Relaxed structures: SrSn2Se3

In SrSn2Se3, one Se atom in 12 (next to 6 Sn) was replaced by Cl or As. All runs used one cell of 24 atoms, in which the atoms and the lattice relaxed.

SrSn2Se3 (P-3m1), relaxed in optPBE-vdW (VASP):
{"group": "P-3m1", "cell": {"a": 4.382, "c": 10.731}, "sites": [["Se", "1b", 0, 0, 0.5], ["Se", "2d", "1/3", "2/3", 0.8289], ["Sn", "2d", "1/3", "2/3", 0.3375], ["Sr", "1a", 0, 0, 0]]}

Cl substituting for Se (next to 6 Sn) in SrSn2Se3 (P-3m1), 1 in 12, relaxed in r2SCAN (VASP):
{"group": "P-3m1", "cell": {"a": 8.796, "c": 10.413}, "sites": [["Cl", "1b", 0, 0, 0.5], ["Se", "2d", "1/3", "2/3", 0.8206], ["Se", "3f", 0, 0.5, 0.5], ["Se", "6i", 0.1669, 0.3337, 0.1733], ["Sn", "2d", "1/3", "2/3", 0.3392], ["Sn", "6i", 0.1705, 0.341, 0.6634], ["Sr", "1a", 0, 0, 0], ["Sr", "3e", 0, 0.5, 0]]}

Cl substituting for Se (next to 6 Sn) in SrSn2Se3 (P-3m1), 1 in 12, relaxed in PBEsol (VASP):
{"group": "P-3m1", "cell": {"a": 8.684, "c": 10.312}, "sites": [["Cl", "1b", 0, 0, 0.5], ["Se", "2d", "1/3", "2/3", 0.8214], ["Se", "3f", 0, 0.5, 0.5], ["Se", "6i", 0.1666, 0.3332, 0.1742], ["Sn", "2d", "1/3", "2/3", 0.3401], ["Sn", "6i", 0.1698, 0.3395, 0.6634], ["Sr", "1a", 0, 0, 0], ["Sr", "3e", 0, 0.5, 0]]}

Cl substituting for Se (next to 6 Sn) in SrSn2Se3 (P-3m1), 1 in 12, relaxed in optPBE-vdW (VASP):
{"group": "P-3m1", "cell": {"a": 8.871, "c": 10.539}, "sites": [["Cl", "1b", 0, 0, 0.5], ["Se", "2d", "1/3", "2/3", 0.8242], ["Se", "3f", 0, 0.5, 0.5], ["Se", "6i", 0.1667, 0.3333, 0.1712], ["Sn", "2d", "1/3", "2/3", 0.3385], ["Sn", "6i", 0.1701, 0.3402, 0.6652], ["Sr", "1a", 0, 0, 0], ["Sr", "3e", 0, 0.5, 0]]}

As substituting for Se (next to 6 Sn) in SrSn2Se3 (P-3m1), 1 in 12, spin-polarized, relaxed in r2SCAN (VASP):
{"group": "P-3m1", "cell": {"a": 8.621, "c": 10.623}, "sites": [["As", "1b", 0, 0, 0.5], ["Se", "2d", "1/3", "2/3", 0.8296], ["Se", "3f", 0, 0.5, 0.5], ["Se", "6i", 0.1657, 0.3315, 0.1747], ["Sn", "2d", "1/3", "2/3", 0.3375], ["Sn", "6i", 0.1628, 0.3256, 0.6558], ["Sr", "1a", 0, 0, 0], ["Sr", "3e", 0, 0.5, 0]]}

As substituting for Se (next to 6 Sn) in SrSn2Se3 (P-3m1), 1 in 12, spin-polarized, relaxed in PBEsol (VASP):
{"group": "P-3m1", "cell": {"a": 8.517, "c": 10.525}, "sites": [["As", "1b", 0, 0, 0.5], ["Se", "2d", "1/3", "2/3", 0.8283], ["Se", "3f", 0, 0.5, 0.5], ["Se", "6i", 0.1658, 0.3317, 0.1746], ["Sn", "2d", "1/3", "2/3", 0.3375], ["Sn", "6i", 0.1632, 0.3264, 0.6562], ["Sr", "1a", 0, 0, 0], ["Sr", "3e", 0, 0.5, 0]]}

As substituting for Se (next to 6 Sn) in SrSn2Se3 (P-3m1), 1 in 12, spin-polarized, relaxed in optPBE-vdW (VASP):
{"group": "P-3m1", "cell": {"a": 8.719, "c": 10.722}, "sites": [["As", "1b", 0, 0, 0.5], ["Se", "2d", "1/3", "2/3", 0.8315], ["Se", "3f", 0, 0.5, 0.5], ["Se", "6i", 0.166, 0.332, 0.172], ["Sn", "2d", "1/3", "2/3", 0.3358], ["Sn", "6i", 0.1631, 0.3262, 0.6574], ["Sr", "1a", 0, 0, 0], ["Sr", "3e", 0, 0.5, 0]]}
